Relaxed structures: CaMg2AsSb

One point defect at a time was put into CaMg2AsSb: Mg vacancy (4-fold site); Mg-on-Ca antisite; Sb vacancy. The perfect cell has 45 atoms. Its lattice was held, and the atoms relaxed.

CaMg2AsSb (P3m1), relaxed in r2SCAN (our DFT code):
{"group": "P3m1", "cell": {"a": 4.506, "c": 7.349}, "sites": [["As", "1b", "1/3", "2/3", 0.7604], ["Ca", "1a", 0, 0, 0.0003], ["Mg", "1b", "1/3", "2/3", 0.3927], ["Mg", "1c", "2/3", "1/3", 0.6551], ["Sb", "1c", "2/3", "1/3", 0.2568]]}

CaMg2AsSb (P3m1), relaxed in rMS-RPBEl (VASP):
{"group": "P3m1", "cell": {"a": 4.556, "c": 7.451}, "sites": [["As", "1b", "1/3", "2/3", 0.2406], ["Ca", "1a", 0, 0, 0.9995], ["Mg", "1b", "1/3", "2/3", 0.6069], ["Mg", "1c", "2/3", "1/3", 0.3453], ["Sb", "1c", "2/3", "1/3", 0.7425]]}

CaMg2AsSb (P3m1), relaxed in r2SCAN+rVV10+SOC (our DFT code):
{"group": "P3m1", "cell": {"a": 4.491, "c": 7.315}, "sites": [["As", "1b", "1/3", "2/3", 0.2387], ["Ca", "1a", 0, 0, 0.9999], ["Mg", "1b", "1/3", "2/3", 0.6074], ["Mg", "1c", "2/3", "1/3", 0.3447], ["Sb", "1c", "2/3", "1/3", 0.7441]]}

A neutral Mg vacancy (4-fold site) in CaMg2AsSb (P3m1), 45-atom cell, relaxed in r2SCAN (our DFT code):
{"group": "R3m", "cell": {"a": 13.517, "c": 22.047}, "sites": [["As", "3a", 0, 0, 0.1435], ["As", "3a", 0, 0, 0.4744], ["As", "3a", 0, 0, 0.8199], ["As", "18c", 0.0022, 0.3347, 0.4753], ["Ca", "9b", 0.1081, 0.5541, 0.8879], ["Ca", "9b", 0.1085, 0.5542, 0.2196], ["Ca", "9b", 0.1096, 0.2192, 0.8899], ["Mg", "3a", 0, 0, 0.0208], ["Mg", "3a", 0, 0, 0.3528], ["Mg", "9b", 0.2062, 0.1031, 0.7716], ["Mg", "9b", 0.2216, 0.4431, 0.7748], ["Mg", "9b", 0.2218, 0.4435, 0.107], ["Mg", "18c", 0.0055, 0.3368, 0.3532], ["Sb", "9b", 0.2082, 0.1041, 0.6409], ["Sb", "9b", 0.2216, 0.4432, 0.6428], ["Sb", "9b", 0.222, 0.444, 0.9742]]}

A neutral Mg vacancy (4-fold site) in CaMg2AsSb (P3m1), 45-atom cell, relaxed in PBEsol (our DFT code):
{"group": "R3m", "cell": {"a": 13.463, "c": 21.751}, "sites": [["As", "3a", 0, 0, 0.1454], ["As", "3a", 0, 0, 0.4757], ["As", "3a", 0, 0, 0.8229], ["As", "18c", 0.0025, 0.3349, 0.4766], ["Ca", "9b", 0.1066, 0.5533, 0.8881], ["Ca", "9b", 0.1074, 0.5537, 0.2186], ["Ca", "9b", 0.11, 0.2199, 0.8901], ["Mg", "3a", 0, 0, 0.0207], ["Mg", "3a", 0, 0, 0.3522], ["Mg", "9b", 0.2051, 0.1026, 0.7723], ["Mg", "9b", 0.2217, 0.4433, 0.1071], ["Mg", "9b", 0.2217, 0.4433, 0.7753], ["Mg", "18c", 0.0072, 0.3375, 0.3525], ["Sb", "9b", 0.2016, 0.1008, 0.6402], ["Sb", "9b", 0.2214, 0.4428, 0.6416], ["Sb", "9b", 0.2219, 0.4439, 0.9726]]}

A neutral Mg vacancy (4-fold site) in CaMg2AsSb (P3m1), 45-atom cell, relaxed in rMS-RPBEl (VASP):
{"group": "R3m", "cell": {"a": 13.668, "c": 22.353}, "sites": [["As", "3a", 0, 0, 0.1534], ["As", "3a", 0, 0, 0.4765], ["As", "3a", 0, 0, 0.8071], ["As", "18c", 0.0023, 0.3348, 0.8082], ["Ca", "9b", 0.1075, 0.5538, 0.2214], ["Ca", "9b", 0.1079, 0.554, 0.5526], ["Ca", "9b", 0.1095, 0.219, 0.2236], ["Mg", "3a", 0, 0, 0.3543], ["Mg", "3a", 0, 0, 0.6859], ["Mg", "9b", 0.206, 0.103, 0.1052], ["Mg", "9b", 0.2216, 0.4431, 0.1082], ["Mg", "9b", 0.2217, 0.4435, 0.44], ["Mg", "18c", 0.0063, 0.3372, 0.6865], ["Sb", "9b", 0.2046, 0.1023, 0.975], ["Sb", "9b", 0.2215, 0.443, 0.9766], ["Sb", "9b", 0.2219, 0.4438, 0.3076]]}

A neutral Mg vacancy (4-fold site) in CaMg2AsSb (P3m1), 45-atom cell, relaxed in r2SCAN+rVV10+SOC (our DFT code):
{"group": "R3m", "cell": {"a": 13.474, "c": 21.944}, "sites": [["As", "3a", 0, 0, 0.1538], ["As", "3a", 0, 0, 0.477], ["As", "3a", 0, 0, 0.808], ["As", "18c", 0.0023, 0.3347, 0.8089], ["Ca", "9b", 0.1079, 0.554, 0.2212], ["Ca", "9b", 0.108, 0.554, 0.5526], ["Ca", "9b", 0.1097, 0.2194, 0.2233], ["Mg", "3a", 0, 0, 0.354], ["Mg", "3a", 0, 0, 0.6861], ["Mg", "9b", 0.2057, 0.1029, 0.1051], ["Mg", "9b", 0.2216, 0.4432, 0.1082], ["Mg", "9b", 0.2218, 0.4435, 0.4404], ["Mg", "18c", 0.0058, 0.337, 0.6865], ["Sb", "9b", 0.206, 0.103, 0.9743], ["Sb", "9b", 0.2215, 0.4429, 0.9758], ["Sb", "9b", 0.222, 0.4439, 0.3073]]}

A neutral Mg-on-Ca antisite in CaMg2AsSb (P3m1), 45-atom cell, relaxed in r2SCAN (our DFT code):
{"group": "R3m", "cell": {"a": 13.517, "c": 22.047}, "sites": [["As", "9b", 0.2206, 0.1103, 0.9217], ["As", "9b", 0.2217, 0.4433, 0.2522], ["As", "9b", 0.222, 0.444, 0.92], ["Ca", "3a", 0, 0, 0.3335], ["Ca", "3a", 0, 0, 0.6665], ["Ca", "18c", 0, 0.3326, 0.6664], ["Mg", "3a", 0, 0, 0.0061], ["Mg", "9b", 0.1097, 0.2194, 0.8868], ["Mg", "9b", 0.1102, 0.2204, 0.2176], ["Mg", "9b", 0.1108, 0.5554, 0.2181], ["Mg", "9b", 0.2211, 0.4422, 0.1295], ["Mg", "9b", 0.2214, 0.4428, 0.7976], ["Mg", "9b", 0.2215, 0.1108, 0.7987], ["Sb", "9b", 0.1087, 0.2175, 0.0833], ["Sb", "9b", 0.1104, 0.5552, 0.0857], ["Sb", "9b", 0.1107, 0.2213, 0.7525]]}

A neutral Mg-on-Ca antisite in CaMg2AsSb (P3m1), 45-atom cell, relaxed in PBEsol (our DFT code):
{"group": "R3m", "cell": {"a": 13.463, "c": 21.751}, "sites": [["As", "9b", 0.2201, 0.1101, 0.9235], ["As", "9b", 0.2216, 0.4432, 0.2538], ["As", "9b", 0.2221, 0.4441, 0.9216], ["Ca", "3a", 0, 0, 0.3335], ["Ca", "3a", 0, 0, 0.6663], ["Ca", "18c", 0.001, 0.3339, 0.3331], ["Mg", "3a", 0, 0, 0.0029], ["Mg", "9b", 0.11, 0.2199, 0.887], ["Mg", "9b", 0.1101, 0.2203, 0.2177], ["Mg", "9b", 0.1108, 0.5554, 0.2186], ["Mg", "9b", 0.2209, 0.4417, 0.1293], ["Mg", "9b", 0.2214, 0.1107, 0.7986], ["Mg", "9b", 0.2215, 0.443, 0.7973], ["Sb", "9b", 0.1086, 0.2172, 0.0816], ["Sb", "9b", 0.1104, 0.5552, 0.0845], ["Sb", "9b", 0.1106, 0.2213, 0.7511]]}

A neutral Mg-on-Ca antisite in CaMg2AsSb (P3m1), 45-atom cell, relaxed in rMS-RPBEl (VASP):
{"group": "R3m", "cell": {"a": 13.668, "c": 22.353}, "sites": [["As", "9b", 0.2206, 0.1103, 0.9217], ["As", "9b", 0.2216, 0.4432, 0.2515], ["As", "9b", 0.222, 0.4439, 0.9198], ["Ca", "3a", 0, 0, 0.3336], ["Ca", "3a", 0, 0, 0.6666], ["Ca", "18c", 0.0015, 0.3348, 0.3332], ["Mg", "3a", 0, 0, 0.0059], ["Mg", "9b", 0.1096, 0.2191, 0.8872], ["Mg", "9b", 0.11, 0.22, 0.2173], ["Mg", "9b", 0.1111, 0.5555, 0.2178], ["Mg", "9b", 0.2208, 0.4417, 0.1292], ["Mg", "9b", 0.2213, 0.4427, 0.7977], ["Mg", "9b", 0.2215, 0.1108, 0.7992], ["Sb", "9b", 0.1083, 0.2166, 0.083], ["Sb", "9b", 0.1102, 0.5551, 0.086], ["Sb", "9b", 0.1105, 0.221, 0.7531]]}

A neutral Mg-on-Ca antisite in CaMg2AsSb (P3m1), 45-atom cell, relaxed in r2SCAN+rVV10+SOC (our DFT code):
{"group": "R3m", "cell": {"a": 13.474, "c": 21.944}, "sites": [["As", "9b", 0.2203, 0.1102, 0.9221], ["As", "9b", 0.2217, 0.4433, 0.2526], ["As", "9b", 0.222, 0.4441, 0.9204], ["Ca", "3a", 0, 0, 0.3335], ["Ca", "3a", 0, 0, 0.6664], ["Ca", "18c", 0.0008, 0.334, 0.3331], ["Mg", "3a", 0, 0, 0.0048], ["Mg", "9b", 0.1098, 0.2196, 0.8868], ["Mg", "9b", 0.1102, 0.2204, 0.2176], ["Mg", "9b", 0.1108, 0.5554, 0.2183], ["Mg", "9b", 0.221, 0.442, 0.1295], ["Mg", "9b", 0.2214, 0.1107, 0.7986], ["Mg", "9b", 0.2215, 0.4429, 0.7975], ["Sb", "9b", 0.1087, 0.2174, 0.0829], ["Sb", "9b", 0.1104, 0.5552, 0.0855], ["Sb", "9b", 0.1107, 0.2213, 0.7522]]}

A neutral Sb vacancy in CaMg2AsSb (P3m1), 45-atom cell, relaxed in r2SCAN (our DFT code):
{"group": "R3m", "cell": {"a": 13.517, "c": 22.047}, "sites": [["As", "9b", 0.1103, 0.2206, 0.6994], ["As", "9b", 0.1107, 0.2214, 0.3656], ["As", "9b", 0.111, 0.222, 0.0298], ["Ca", "9b", 0.2175, 0.4351, 0.1069], ["Ca", "9b", 0.2211, 0.4422, 0.4462], ["Ca", "9b", 0.2221, 0.4441, 0.7786], ["Mg", "3a", 0, 0, 0.3296], ["Mg", "3a", 0, 0, 0.6723], ["Mg", "3a", 0, 0, 0.9952], ["Mg", "9b", 0.0942, 0.1885, 0.5743], ["Mg", "9b", 0.1097, 0.5549, 0.5738], ["Mg", "9b", 0.1105, 0.5553, 0.9089], ["Mg", "18c", 0.002, 0.3309, 0.6621], ["Sb", "3a", 0, 0, 0.197], ["Sb", "3a", 0, 0, 0.8633], ["Sb", "18c", 0.0011, 0.327, 0.5312]]}

A neutral Sb vacancy in CaMg2AsSb (P3m1), 45-atom cell, relaxed in PBEsol (our DFT code):
{"group": "R3m", "cell": {"a": 13.463, "c": 21.751}, "sites": [["As", "9b", 0.1104, 0.2207, 0.701], ["As", "9b", 0.1106, 0.2212, 0.367], ["As", "9b", 0.111, 0.2219, 0.0312], ["Ca", "9b", 0.218, 0.436, 0.1065], ["Ca", "9b", 0.2208, 0.4417, 0.446], ["Ca", "9b", 0.222, 0.444, 0.7784], ["Mg", "3a", 0, 0, 0.3294], ["Mg", "3a", 0, 0, 0.6747], ["Mg", "3a", 0, 0, 0.9954], ["Mg", "9b", 0.093, 0.186, 0.5738], ["Mg", "9b", 0.1096, 0.5548, 0.5734], ["Mg", "9b", 0.1105, 0.5553, 0.9084], ["Mg", "18c", 0.002, 0.3309, 0.6624], ["Sb", "3a", 0, 0, 0.1952], ["Sb", "3a", 0, 0, 0.8615], ["Sb", "18c", 0.0014, 0.3266, 0.5299]]}

A neutral Sb vacancy in CaMg2AsSb (P3m1), 45-atom cell, relaxed in rMS-RPBEl (VASP):
{"group": "R3m", "cell": {"a": 13.668, "c": 22.353}, "sites": [["As", "9b", 0.1104, 0.2207, 0.0326], ["As", "9b", 0.1107, 0.2214, 0.6985], ["As", "9b", 0.111, 0.222, 0.3625], ["Ca", "9b", 0.2177, 0.4355, 0.4401], ["Ca", "9b", 0.221, 0.442, 0.7796], ["Ca", "9b", 0.2222, 0.4444, 0.112], ["Mg", "3a", 0, 0, 0.007], ["Mg", "3a", 0, 0, 0.3282], ["Mg", "3a", 0, 0, 0.6627], ["Mg", "9b", 0.0931, 0.1861, 0.9081], ["Mg", "9b", 0.1097, 0.5548, 0.907], ["Mg", "9b", 0.1102, 0.5551, 0.2422], ["Mg", "18c", 0.0019, 0.3306, 0.9953], ["Sb", "3a", 0, 0, 0.1966], ["Sb", "3a", 0, 0, 0.5306], ["Sb", "18c", 0.0014, 0.3264, 0.8648]]}

A neutral Sb vacancy in CaMg2AsSb (P3m1), 45-atom cell, relaxed in r2SCAN+rVV10+SOC (our DFT code):
{"group": "R3m", "cell": {"a": 13.474, "c": 21.944}, "sites": [["As", "9b", 0.1103, 0.2206, 0.033], ["As", "9b", 0.1107, 0.2214, 0.6992], ["As", "9b", 0.111, 0.222, 0.3635], ["Ca", "9b", 0.2178, 0.4356, 0.4403], ["Ca", "9b", 0.2211, 0.4422, 0.7794], ["Ca", "9b", 0.2221, 0.4441, 0.1119], ["Mg", "3a", 0, 0, 0.0061], ["Mg", "3a", 0, 0, 0.3286], ["Mg", "3a", 0, 0, 0.663], ["Mg", "9b", 0.094, 0.188, 0.9073], ["Mg", "9b", 0.1098, 0.5549, 0.9071], ["Mg", "9b", 0.1106, 0.5553, 0.2421], ["Mg", "18c", 0.002, 0.331, 0.9955], ["Sb", "3a", 0, 0, 0.1963], ["Sb", "3a", 0, 0, 0.53], ["Sb", "18c", 0.0012, 0.3271, 0.8642]]}
